Magnetic moments of Co2Ag2As (Cccm)

The starting structure is that of Pd2Cu2P (Ccc2), with Pd replaced by Co, P replaced by As, and Cu replaced by Ag.

Method
VASP relaxed the atoms and the lattice in PBE, with PBE PAW potentials (Co, As, Ag), a 520 eV cutoff, Gaussian smearing of 0.1 eV and 5×5×3 k-points along the computed cell's own vectors. The spins are collinear and spin–orbit coupling is left out, so no moment has an orbital part. An atom's moment is the part within a sphere round it, so the atoms' moments needn't add up to the cell's. In a test, such moments on V to Ni lay typically 0.2 to 0.4 μB from measured ordered moments. In a test, a search of spin orders like the one below ended with antiparallel spins for three in four known antiferromagnets, and with parallel ones for seven in eight ferromagnets.

Computing times, on virtual CPUs of a shared Intel Xeon server
Method | k-points | Work | Runs | Total CPU time
PBE (VASP) | 5×5×3 | 1 cell of 20 atoms, relaxed | 8 | 3.2 h
A total includes any relaxation, mostly from another method's geometry, and further runs for band edges, spin states, other properties or references, whose cells and meshes can differ.

A machine-learned potential finds that the relaxed structure, once disturbed, distorts and gains about 7 meV per atom or more. The atoms moved far, or the cell changed much in shape, as it relaxed. So its bonds may not be those of the starting structure. The PBE formation energy is against the pure elements, each relaxed by the same method, and has no fitted corrections. In a test on known compounds, such values lay typically 0.05 eV per atom from measured enthalpies, and over 0.18 in one case of ten.

Structure
The crystal is orthorhombic (Cccm). Its 20-atom cell in extended XYZ format, in Å:
20
Lattice="0 0 5.1153 4.0979 -3.5796 0 8.1957 7.1593 0" pbc="T T T"
Co 5.26 0 3.325
Co 2.936 0 3.325
Co 2.936 0 0.767
Co 5.26 0 0.767
Co 9.358 3.58 3.325
Co 7.034 3.58 3.325
Co 7.034 3.58 0.767
Co 9.358 3.58 0.767
As 2.049 1.79 4.604
As 2.049 -1.79 2.046
As 6.147 5.369 4.604
As 6.147 1.79 2.046
Ag 4.801 -2.376 2.046
Ag 3.395 2.376 2.046
Ag 4.801 2.376 4.604
Ag 3.395 -2.376 4.604
Ag 8.899 1.204 2.046
Ag 7.493 5.956 2.046
Ag 8.899 5.956 4.604
Ag 7.493 1.204 4.604

Spin moments in μB, in the same order of atoms:
PBE: 1.27 1.27 1.27 1.27 −1.27 −1.27 −1.27 −1.27 −0.02 0.00 0.02 0.00 −0.01 −0.01 0.00 0.00 0.01 0.01 0.00 0.00

Results
Net spin moment of the 20-atom cell: PBE gives 0.00 μB
Formation energy: PBE gives 0.213 eV/atom
Volume: PBE gives 15.01 Å³ per atom

In PBE the state given has antiparallel spins that cancel, and no gap or one of under 0.1 eV. Its spins started with sizes of 2.5 μB on Co. The cell was doubled to hold this order. The crystal was first relaxed from a start with parallel spins, and two other patterns of signs were then tried at that geometry. The lower lay 14 meV per atom of Co below the first state, so it was relaxed in its turn and is the one given. The first had parallel spins, with a net moment of 9.70 μB for this cell. An order that wasn't tried may lie lower. The relaxation kept the symmetry of the atoms and their starting spins. Any distortions of under 0.02 Å were then averaged out. The crystal started in the space group Ccc2 and ended in Cccm. That change may belong to this one state at 0 K, and need not be seen in a sample.

As the formation energy is positive, the crystal is unstable against its elements in this method.